Relaxed structures: MgB4

In MgB4, one Mg atom in 8 was replaced by Ge or Se. All runs used one cell of 40 atoms, in which the atoms and the lattice relaxed.

MgB4 (Pnma), relaxed in N12-SX (VASP):
{"group": "Pnma", "cell": {"a": 5.364, "b": 4.368, "c": 7.484}, "sites": [["B", "4c", 0.0591, 0.25, 0.6449], ["B", "4c", 0.2231, 0.25, 0.8433], ["B", "8d", 0.1334, 0.0579, 0.4359], ["Mg", "4c", 0.0575, 0.25, 0.1376]]}

Ge substituting for Mg in MgB4 (Pnma), 1 in 8, relaxed in r2SCAN (our DFT code):
40
Lattice="-5.4294 4.3922 0.0003 5.4294 4.3922 -0.0003 0.0003 -4.3922 -7.5181" pbc="T T T"
B 1.994 -1.944 -7.026
B -3.435 -0.252 -7.026
B 2.01 -0.259 -7.029
B 2.01 2.455 -7.029
Mg -0.263 -1.104 -6.502
Mg -0.263 3.3 -6.502
B -2.406 1.098 -6.44
B 3.007 1.098 -6.384
B -4.22 1.098 -6.349
B 1.219 1.098 -6.341
B -1.481 1.098 -4.982
B 0.313 1.098 -4.861
B 3.921 1.098 -4.905
Mg 2.423 3.212 -4.805
Mg -3.006 3.376 -4.804
B 0.308 5.49 -4.845
B -0.683 -0.269 -4.279
B -0.683 2.465 -4.279
B 4.708 2.453 -4.244
B -0.721 4.135 -4.243
B 0.721 0.254 -3.275
B -4.744 1.937 -3.26
B 0.721 1.943 -3.275
B 0.685 4.651 -3.26
Ge -2.441 1.098 -2.943
B -0.319 -1.092 -2.662
Mg 3.006 1.098 -2.695
B -0.319 3.288 -2.662
B -3.933 3.306 -2.568
B 1.496 3.282 -2.568
B -1.22 3.297 -1.151
B 4.209 3.291 -1.151
B -3.027 3.298 -1.07
B 2.402 3.29 -1.071
Mg 0.216 1.098 -1.043
Mg 0.316 5.49 -1.014
B -1.998 4.652 -0.482
B -1.998 6.329 -0.482
B -1.974 1.945 -0.427
B 3.456 4.643 -0.428

Ge substituting for Mg in MgB4 (Pnma), 1 in 8, relaxed in PBEsol (our DFT code):
40
Lattice="-5.3748 4.3897 0.0014 5.3748 4.3897 -0.0014 0.0017 -4.3897 -7.5397" pbc="T T T"
B 1.975 -1.943 -7.045
B -3.399 -0.252 -7.044
B 1.991 -0.257 -7.043
B 1.991 2.452 -7.043
Mg -0.294 -1.1 -6.524
B -2.367 1.097 -6.472
Mg -0.294 3.295 -6.524
B -4.171 1.097 -6.351
B 2.996 1.097 -6.419
B 1.213 1.097 -6.343
B -1.458 1.097 -5.01
B 0.326 1.097 -4.86
B 3.888 1.097 -4.938
Mg 2.367 3.23 -4.811
Mg -3.008 3.354 -4.81
B 0.323 5.487 -4.845
B -0.68 -0.266 -4.294
B -0.68 2.461 -4.294
B 4.661 2.451 -4.262
B -0.714 4.133 -4.26
B 0.714 0.253 -3.281
B -4.695 1.937 -3.265
B 0.714 1.942 -3.281
B 0.68 4.647 -3.266
Ge -2.378 1.097 -2.908
B -0.331 -1.091 -2.685
Mg 3.01 1.097 -2.717
B -0.331 3.285 -2.685
B -3.9 3.3 -2.562
B 1.475 3.284 -2.563
B -1.212 3.293 -1.174
B 4.162 3.291 -1.176
B -3.011 3.292 -1.063
B 2.363 3.292 -1.064
Mg 0.257 1.097 -1.039
Mg 0.345 5.487 -1.015
B -1.98 4.647 -0.492
B -1.98 6.327 -0.492
B -1.955 1.945 -0.436
B 3.42 4.64 -0.437

Ge substituting for Mg in MgB4 (Pnma), 1 in 8, relaxed in HSE06 (our DFT code):
40
Lattice="-5.3801 4.381 -0.0009 5.3801 4.381 0.0009 -0.0013 -4.381 -7.55" pbc="T T T"
B 1.975 -1.94 -7.054
B -3.405 -0.251 -7.055
B 1.993 -0.257 -7.05
B 1.993 2.447 -7.05
Mg -0.298 -1.095 -6.535
B -2.37 1.095 -6.481
Mg -0.298 3.285 -6.535
B -4.175 1.095 -6.363
B 1.215 1.095 -6.353
B 2.995 1.095 -6.417
B -1.459 1.095 -5.02
B 0.323 1.095 -4.872
B 3.892 1.095 -4.937
B 0.321 5.476 -4.856
Mg 2.37 3.209 -4.822
Mg -3.01 3.363 -4.823
B -0.68 -0.265 -4.3
B 4.666 2.445 -4.264
B -0.68 2.456 -4.3
B -0.714 4.126 -4.265
B 0.71 0.252 -3.285
B -4.706 1.934 -3.274
B 0.71 1.938 -3.285
B 0.674 4.638 -3.273
Ge -2.362 1.095 -2.936
B -0.335 -1.085 -2.684
Mg 3.004 1.095 -2.713
B -0.335 3.276 -2.684
B -3.909 3.294 -2.57
B 1.471 3.278 -2.569
B -1.218 3.285 -1.171
B 4.162 3.286 -1.17
B -3.016 3.283 -1.068
B 2.364 3.288 -1.067
Mg 0.253 1.095 -1.036
Mg 0.358 5.476 -1.018
B -1.986 4.638 -0.494
B -1.986 6.314 -0.494
B -1.957 1.94 -0.429
B 3.423 4.632 -0.428

Ge substituting for Mg in MgB4 (Pnma), 1 in 8, relaxed in N12-SX (VASP):
40
Lattice="-5.2837 4.3762 -0.0004 5.2837 4.3762 0.0004 -0.0007 -4.3762 -7.63" pbc="T T T"
B 1.936 -1.937 -7.119
B -3.347 -0.251 -7.12
B 1.955 -0.257 -7.111
B 1.955 2.445 -7.111
Mg -0.35 -1.092 -6.606
B -2.293 1.094 -6.57
Mg -0.35 3.28 -6.606
B 2.979 1.094 -6.507
B -4.094 1.094 -6.406
B 1.198 1.094 -6.395
B -1.426 1.094 -5.095
B 3.829 1.094 -5.017
B 0.352 1.094 -4.899
Mg 2.273 3.222 -4.867
Mg -3.01 3.342 -4.868
B 0.353 5.47 -4.887
B -0.671 -0.265 -4.355
B -0.671 2.453 -4.355
B 4.579 2.443 -4.32
B -0.705 4.121 -4.321
B 0.703 0.252 -3.308
B 0.703 1.936 -3.308
B 0.667 4.633 -3.296
B 0.667 6.307 -3.296
Ge -2.269 1.094 -2.954
Mg 3.009 1.094 -2.751
B -0.364 -1.085 -2.734
B -0.364 3.273 -2.734
B -3.844 3.289 -2.572
B 1.44 3.275 -2.571
B -1.202 3.28 -1.211
B 4.082 3.284 -1.211
B -2.997 3.279 -1.06
B 2.287 3.286 -1.06
Mg 0.308 1.094 -1.046
Mg 0.405 5.47 -1.027
B -1.923 1.936 -0.453
B -1.947 4.633 -0.512
B 3.361 4.628 -0.452
B -1.947 6.308 -0.512

Se substituting for Mg in MgB4 (Pnma), 1 in 8, relaxed in r2SCAN (our DFT code):
40
Lattice="-5.5003 4.3846 0.0064 5.5003 4.3846 -0.0064 0.0088 -4.3846 -7.5319" pbc="T T T"
B 2.046 -1.941 -7.024
B -3.455 -0.252 -7.017
B 2.064 -0.261 -7.011
B 2.064 2.453 -7.011
Mg -0.296 -1.147 -6.513
B -2.382 1.096 -6.516
Mg -0.296 3.34 -6.513
B 3.07 1.096 -6.391
B -4.249 1.096 -6.33
B 1.275 1.096 -6.328
B -1.341 1.096 -5.167
B 3.969 1.096 -4.916
B 0.419 1.096 -4.841
Mg 2.39 3.231 -4.776
Mg -3.111 3.346 -4.77
B 0.288 5.481 -4.825
B -0.634 -0.24 -4.259
B -0.634 2.432 -4.259
B 4.74 2.456 -4.212
B -0.76 4.121 -4.205
Se -2.276 1.096 -3.391
B 0.781 0.241 -3.262
B 0.781 1.951 -3.262
B 0.602 4.65 -3.204
B 0.602 6.312 -3.204
Mg 3.053 1.096 -2.702
B -0.342 -1.076 -2.635
B -0.342 3.268 -2.635
B -4.026 3.268 -2.518
B 1.474 3.309 -2.524
B -1.261 3.271 -1.153
B 4.24 3.306 -1.159
Mg 0.158 1.096 -1.079
B -3.079 3.261 -1.061
B 2.421 3.316 -1.067
Mg 0.386 5.481 -0.994
B -2.052 4.644 -0.522
B -2.052 6.318 -0.522
B -2.029 1.93 -0.432
B 3.471 4.647 -0.439

Se substituting for Mg in MgB4 (Pnma), 1 in 8, relaxed in PBEsol (our DFT code):
40
Lattice="-5.4519 4.3838 0.0031 5.4519 4.3838 -0.0031 0.0042 -4.3838 -7.5322" pbc="T T T"
B 2.02 -1.941 -7.024
B -3.432 -0.251 -7.021
B 2.039 -0.258 -7.013
B 2.039 2.45 -7.013
Mg -0.32 -1.138 -6.516
B -2.367 1.096 -6.513
Mg -0.319 3.33 -6.516
B 3.048 1.096 -6.404
B -4.215 1.096 -6.321
B 1.257 1.096 -6.321
B -1.344 1.096 -5.152
B 3.935 1.096 -4.927
B 0.416 1.096 -4.829
Mg 2.349 3.222 -4.779
Mg -3.103 3.354 -4.776
B 0.292 5.48 -4.821
B -0.636 -0.238 -4.257
B -0.636 2.43 -4.257
B 4.698 2.455 -4.215
B -0.754 4.12 -4.212
Se -2.272 1.096 -3.356
B 0.774 0.242 -3.26
B 0.774 1.95 -3.26
B 0.603 4.647 -3.209
B 0.603 6.312 -3.209
Mg 3.055 1.096 -2.703
B -0.346 -1.074 -2.648
B -0.346 3.266 -2.648
B -3.988 3.268 -2.515
B 1.463 3.307 -2.518
B -1.249 3.272 -1.166
B 4.203 3.304 -1.169
Mg 0.19 1.096 -1.066
B -3.057 3.262 -1.056
B 2.395 3.314 -1.059
Mg 0.397 5.48 -0.995
B -2.032 4.641 -0.519
B -2.032 6.318 -0.519
B -2.01 1.93 -0.442
B 3.442 4.645 -0.445

Se substituting for Mg in MgB4 (Pnma), 1 in 8, relaxed in HSE06 (our DFT code):
40
Lattice="-5.4782 4.3763 0.0049 5.4782 4.3763 -0.0049 0.0067 -4.3763 -7.5255" pbc="T T T"
B 2.038 -1.938 -7.019
B -3.441 -0.25 -7.014
B 2.058 -0.259 -7.004
B 2.058 2.447 -7.004
Mg -0.314 -1.137 -6.511
B -2.371 1.094 -6.51
Mg -0.314 3.325 -6.511
B 3.063 1.094 -6.388
B -4.228 1.094 -6.319
B 1.273 1.094 -6.315
B -1.335 1.094 -5.161
B 3.957 1.094 -4.916
B 0.419 1.094 -4.83
Mg 2.356 3.226 -4.77
Mg -3.122 3.338 -4.765
B 0.297 5.47 -4.818
B -0.636 -0.234 -4.247
B -0.636 2.422 -4.247
B 4.724 2.45 -4.208
B -0.754 4.114 -4.203
Se -2.262 1.094 -3.385
B 0.772 0.241 -3.252
B 0.772 1.947 -3.252
B 0.605 4.639 -3.206
B 0.605 6.302 -3.206
Mg 3.055 1.094 -2.701
B -0.346 -1.075 -2.637
B -0.346 3.263 -2.637
B -4.011 3.26 -2.516
B 1.468 3.304 -2.521
B -1.26 3.266 -1.161
B 4.218 3.299 -1.165
Mg 0.174 1.094 -1.068
B -3.072 3.255 -1.06
B 2.406 3.31 -1.065
Mg 0.405 5.47 -0.997
B -2.047 4.634 -0.521
B -2.047 6.307 -0.521
B -2.025 1.926 -0.439
B 3.453 4.638 -0.444
